Relaxed structures: Hf3ZrO8

The amount of Si in Hf3ZrO8 was varied, by putting it in place of one Hf atom (site 2 of 2) in cells of 48 and 24 atoms. In each cell the atoms and the lattice relaxed.

Si substituting for Hf (site 2 of 2) in Hf3ZrO8 (I-42m), 8.33% Si, relaxed in PBEsol (VASP):
{"group": "I-4m2", "cell": {"a": 7.106, "c": 20.478}, "sites": [["Hf", "2a", 0, 0, 0], ["Hf", "2c", 0, 0.5, 0.25], ["Hf", "2d", 0, 0.5, 0.75], ["Hf", "16j", 0.2482, 0.2517, 0.3753], ["O", "8i", 0, 0.1996, 0.5453], ["O", "8i", 0, 0.2282, 0.0541], ["O", "8i", 0, 0.2487, 0.3015], ["O", "8i", 0, 0.2494, 0.8013], ["O", "8i", 0, 0.2524, 0.1769], ["O", "8i", 0, 0.254, 0.6739], ["O", "8i", 0, 0.2881, 0.927], ["O", "8i", 0, 0.2962, 0.4215], ["Si", "2b", 0, 0, 0.5], ["Zr", "4e", 0, 0, 0.2502], ["Zr", "4f", 0, 0.5, 0.0037]]}

Si substituting for Hf (site 2 of 2) in Hf3ZrO8 (I-42m), 16.7% Si, relaxed in PBEsol (VASP):
{"group": "Amm2", "cell": {"a": 7.13, "b": 6.996, "c": 10.372}, "sites": [["Hf", "2b", 0.5, 0, 0.0013], ["Hf", "8f", 0.2527, 0.25, 0.2526], ["O", "4c", 0.2041, 0, 0.4088], ["O", "4c", 0.2111, 0, 0.1531], ["O", "4c", 0.2659, 0, 0.9012], ["O", "4c", 0.293, 0, 0.6592], ["O", "4d", 0, 0.2013, 0.8282], ["O", "4d", 0, 0.2072, 0.575], ["O", "4e", 0.5, 0.2151, 0.3585], ["O", "4e", 0.5, 0.2291, 0.1112], ["Si", "2a", 0, 0, 0.4932], ["Zr", "2a", 0, 0, 0.9918], ["Zr", "2b", 0.5, 0, 0.5126]]}
